Ta2In3 (P4/m)

Ta2In3 was derived from Ta2Ga3 (P4/m; itself made from Ti2Ga3 by substitution) by replacing Ga by In.

How was it computed?
PBEsol: plane-wave DFT (our DFT code), gave the structure
PET-OMat-S: machine-learned potential, relaxed for itself

Computing times, on virtual CPUs of a shared Intel Xeon (Granite Rapids) server
Method | k-points | One run
PBEsol (our DFT code) | 5×5×8 | 83 s on 1 CPU
r2SCAN (our DFT code) | 5×5×8 | 64 s on 1 CPU
PET-OMat-S | n/a | under 1 s on 1 CPU
One run is the wall time to compute the 10-atom cell from scratch, at fixed geometry with those k-points, plus any analysis of its bands, orbitals and charges, which differs between methods.

The density of states is a broadened average over interpolated bands, and can be 20% or more from the value at the Fermi level itself.

Where are the atoms?
The crystal is tetragonal (P4/m). Its primitive cell in extended XYZ format, in Å:
10
Lattice="6.574 0 0 0 6.574 0 0 0 4.5152" pbc="T T T"
In 2.614 5.332 0
In 5.332 3.96 0
In 3.96 1.242 0
In 1.242 2.614 0
In 3.287 3.287 2.258
In 0 0 0
Ta 4.64 5.858 2.258
Ta 0.716 4.64 2.258
Ta 5.858 1.934 2.258
Ta 1.934 0.716 2.258

What does the calculation predict?
Property | PBEsol | PET-OMat-S
Formation energy (eV/atom) | 0.228 | 0.265
Volume per atom (Å³) | 19.51 | 20.43
Bulk modulus (GPa) | 127 | 104
Density of states at E_F (states/eV per atom) | 0.56 | n/a
Shear modulus (GPa) | 46 | 35
Highest phonon at Γ (cm⁻¹) | 179 | 171

It has no band gap in PBEsol, and the states at the Fermi level are mainly Ta d. Local-orbital BLYP in the program SIESTA disagrees on the formation energy, giving 0.441 eV/atom.

What is known of its stability?
At 0 K, PBEsol finds no imaginary vibration at the zone centre. In PBEsol it is unstable against its elements.